Relaxed structures: W2Mo3

Films of W2Mo3 with (010) faces were cut to different thicknesses. Each has the bulk's composition, and bare surfaces. Indices refer to the conventional cell of the ordered crystal (Fmmm). On the cubic axes of the simpler crystal in which Mo and W aren't told apart, (010) is of the type {110}. The in-plane lattice was held at the bulk's, and all atoms relaxed.

W2Mo3 (Fmmm), relaxed in PBEsol (VASP):
{"group": "Fmmm", "cell": {"a": 3.14, "b": 4.442, "c": 22.236}, "sites": [["Mo", "4b", 0, 0, 0.5], ["Mo", "8i", 0, 0, 0.0995], ["W", "8i", 0, 0, 0.3004]]}

The (010) surface of W2Mo3 (Fmmm), 4.4 Å film, relaxed in PBEsol (VASP):
10
Lattice="11.2284 0 0 -0.439 3.109 0 0 0 15.221" pbc="T T F"
Mo 0 0 6.647
W 4.429 0.625 6.565
Mo 8.763 1.237 6.62
Mo 2.027 1.872 6.62
W 6.361 2.484 6.565
Mo 2.246 0.317 8.601
Mo -0.22 1.555 8.574
Mo 8.543 2.792 8.601
W 6.58 0.929 8.656
W 4.209 2.18 8.656

The (010) surface of W2Mo3 (Fmmm), 6.7 Å film, relaxed in PBEsol (VASP):
15
Lattice="11.2284 0 0 -0.439 3.109 0 0 0 17.442" pbc="T T F"
Mo 0 0 6.594
W 4.398 0.621 6.568
Mo 8.811 1.244 6.584
Mo 1.979 1.865 6.584
W 6.391 2.488 6.568
Mo 2.195 0.31 8.721
W 6.611 0.933 8.721
Mo -0.22 1.555 8.721
W 4.179 2.176 8.721
Mo 8.594 2.799 8.721
Mo 0 0 10.848
W 4.398 0.621 10.874
Mo 8.811 1.244 10.858
Mo 1.979 1.865 10.858
W 6.391 2.488 10.874

The (010) surface of W2Mo3 (Fmmm), 8.9 Å film, relaxed in PBEsol (VASP):
20
Lattice="11.2284 0 0 -0.439 3.109 0 0 0 19.6629" pbc="T T F"
Mo 0 0 6.598
W 4.404 0.622 6.562
Mo 8.805 1.243 6.581
Mo 1.984 1.866 6.581
W 6.386 2.487 6.562
Mo 2.196 0.31 8.712
W 6.61 0.933 8.715
Mo -0.22 1.555 8.716
W 4.179 2.176 8.715
Mo 8.594 2.799 8.712
Mo 0 0 10.947
W 4.399 0.621 10.948
W 6.391 2.488 10.948
Mo 8.813 1.244 10.951
Mo 1.976 1.865 10.951
Mo 2.204 0.311 13.082
W 6.605 0.933 13.101
Mo -0.22 1.555 13.065
W 4.184 2.176 13.101
Mo 8.586 2.798 13.082
